Tetragonal TlYGe2N4 from first principles

TlYGe2N4 was built from TlBiGe2N4 (I-4; itself made from CdGeN2 by substitution) by replacing Bi by Y.

Method
VASP relaxed the cell in PBEsol, with PBE PAW potentials (N, Ge_d, Y_sv, Tl_d), a 520 eV cutoff, Gaussian smearing of 0.1 eV. That geometry also served for SCAN (VASP). A copy was also relaxed with the machine-learned potential MACE-MPA-0.

Computing times, on virtual CPUs of a shared server
Method | k-points | One run
PBEsol (VASP) | 10×10×10 | 2.5 min on 4 CPUs
SCAN (VASP) | 10×10×10 | 3.5 min on 6 CPUs
MACE-MPA-0 | n/a | under 1 s on 1 CPU
One run is the wall time to compute the 8-atom cell from scratch, at fixed geometry with those k-points, plus any analysis of its bands, orbitals and charges, which differs between methods.

A machine-learned potential finds that this structure, once disturbed, distorts and gains at least 49 meV per atom. Spin-orbit coupling is left out of the properties listed below, though the crystal holds Tl. In PBEsol, the conduction edge lies off the points of symmetry and was only roughly located, which at times puts the electron mass 10% or more off. In PBEsol, the valence edge lies off the points of symmetry and was only roughly located, which at times puts the hole mass 10% or more off.

Properties
Band gap (eV): PBEsol gives 0.80, SCAN gives 1.15
Formation energy (eV/atom): PBEsol gives −0.315, MACE-MPA-0 gives −0.268
Volume per atom (Å³): PBEsol gives 14.23, MACE-MPA-0 gives 14.68
Harmonic-mean electron mass (m_e): PBEsol gives 0.539
Harmonic-mean hole mass (m_e): PBEsol gives 0.96

In PBEsol the gap is indirect; the valence edge is mainly N p and Tl s. In GPAW, PBEsol gives a formation energy of −0.272 eV/atom.

Stability
At 0 K, MACE-MPA-0 finds it unstable against strain.

Structure
data_TlYGe2N4
_symmetry_space_group_name_H-M 'I-4'
_symmetry_Int_Tables_number 82
_cell_length_a 5.34
_cell_length_b 5.34
_cell_length_c 7.983
_cell_angle_alpha 90
_cell_angle_beta 90
_cell_angle_gamma 90
loop_
_atom_site_label
_atom_site_fract_x
_atom_site_fract_y
_atom_site_fract_z
N1 0.2288 0.3427 0.3908
Ge1 0 0.5 0.25
Ge2 0 0 0
Tl1 0.5 0 0.25
Y1 0 0 0.5